Tetragonal NbCu2Al from first principles

NbCu2Al was built from TaCu2Al (P4mm) by replacing Ta by Nb.

Structure relaxed by r2SCAN in our DFT code. Relaxed separately: PBEsol (our DFT code).

Computing times, on virtual CPUs of a shared AMD EPYC server
Method | k-points | One run
r2SCAN (our DFT code) | 13×13×5 | 32 s on 1 CPU
PBEsol (our DFT code) | 13×13×5 | 27 s on 1 CPU
rSCAN (GPAW) | 13×13×5 | not given
HSE03 (our DFT code) | 11×11×4 | 54 s on 2 CPUs
HSE06 (our DFT code) | 11×11×4 | 50 s on 2 CPUs
One run is the wall time to compute the 4-atom cell from scratch, at fixed geometry with those k-points, plus any analysis of its bands, orbitals and charges, which differs between methods.

The plasma energy is the unscreened one, from the bands' slopes on the Fermi surface, which was sampled on a fine grid of its own, and not on the k-mesh. It is not the plasmon's energy, which is shifted by transitions between bands. Among metals that have been measured, Drude fits to optical data mostly come within 10% of such values for simple and noble metals. They are up to about 40% lower for transition metals and their compounds, and lower still for strongly correlated ones. The mean over directions is a root mean square. The resistivity is only the part that phonons cause in a perfect, ordered crystal, by the Boltzmann equation with harmonic phonons and no thermal expansion. In tests, half of 74 compounds measured 1.1 to 2 times r2SCAN's value, or 1.2 to 2.1 times PBEsol's, in part from their defects. A quarter measured more, carbides often several times as much, and a few about a third less than was computed. The mean over directions is the inverse of the mean conductivity, and is near a polycrystal's value.

data_NbCu2Al
_symmetry_space_group_name_H-M 'P4mm'
_symmetry_Int_Tables_number 99
_cell_length_a 2.824
_cell_length_b 2.824
_cell_length_c 6.975
_cell_angle_alpha 90
_cell_angle_beta 90
_cell_angle_gamma 90
loop_
_atom_site_label
_atom_site_fract_x
_atom_site_fract_y
_atom_site_fract_z
Al1 0.5 0.5 0.7778
Cu1 0 0 0.0019
Cu2 0.5 0.5 0.2149
Nb1 0 0 0.4869

Property | r2SCAN | PBEsol
Formation energy (eV/atom) | −0.175 | −0.156
Volume per atom (Å³) | 13.91 | 13.72
Resistivity from phonons at 300 K (mean over directions), in μΩ cm | 11.0 | 10.9
Drude plasma energy (mean over directions), in eV | 5.22 | 5.12

It has no band gap in r2SCAN. It has none in HSE03 or HSE06 either.

At 0 K, r2SCAN finds no imaginary vibration in a supercell of 200 atoms.